Computed properties of AcLaTl2Te3Se (Pm)

AcLaTl2Te3Se was derived from AcLaTl2Se4 (P2/m) by replacing 75% of the Se by Te in an ordered pattern.

HSE06: hybrid DFT, gave the structure
r2SCAN: meta-GGA DFT, relaxed for itself
SevenNet-l3i5: machine-learned potential, relaxed for itself
PBEsol: plane-wave DFT, relaxed for itself

Computing times, on virtual CPUs of a shared Intel Xeon server
Method | k-points | One run
HSE06 | 2×4×2 | 3.5 min on 2 CPUs
PBEsol | 3×5×3 | 2.6 min on 1 CPU
r2SCAN | 3×5×3 | 3.4 min on 1 CPU
SevenNet-l3i5 | n/a | under 1 s on 1 CPU
One run is the wall time to compute the 8-atom cell from scratch, at fixed geometry with those k-points, plus any analysis of its bands, orbitals and charges, which differs between methods. Semilocal runs correct the energies, forces and stresses of HSE06 for a coarse k-mesh, and a single run's time leaves them out.

Spin-orbit coupling is left out of the properties listed below, though the crystal holds Ac, Te and Tl. The HSE06 k-mesh is coarse, which can put its gap about 0.05 eV off.

The crystal is monoclinic (Pm). Its primitive cell in fractional coordinates:
a, b, c = 8.096, 4.668, 8.52 Å; α, β, γ = 90°, 107.96°, 90°
Te 0.2382 0 0.7257
Te 0.2499 0.5 0.2658
Te 0.7469 0.5 0.7279
Se 0.7821 0 0.3103
La 0.9913 0.5 0.4909
Tl 0.9925 0 0.0013
Tl 0.4935 0.5 0.987
Ac 0.5057 0 0.4912

La has 2 Se at 3.01 and 4 Te at 3.23 to 3.31 Å; Ac has 1 Se at 3.08 and 5 Te at 3.30 to 3.37 Å.

Property | HSE06 | r2SCAN | SevenNet-l3i5 | PBEsol
Band gap (eV) | 1.80 | 1.60 | n/a | 1.02
Formation energy (eV/atom) | −1.397 | −1.424 | −1.235 | −1.144
Volume per atom (Å³) | 38.29 | 38.23 | 39.04 | 36.04
Bulk modulus (GPa) | 26 | 28 | 24 | 30
Harmonic-mean electron mass (m_e) | n/a | 0.782 | n/a | 0.673
Harmonic-mean hole mass (m_e) | n/a | 0.31 | n/a | 0.26
Shear modulus (GPa) | 16 | 16 | 10 | 17

In HSE06 the gap is indirect.

At 0 K, PBEsol finds no imaginary vibration at the zone centre. Its HSE06 energy of mixing from AcLaTl2Se4 and AcLaTl2Te4 in the P2/m structure is +7 meV/atom.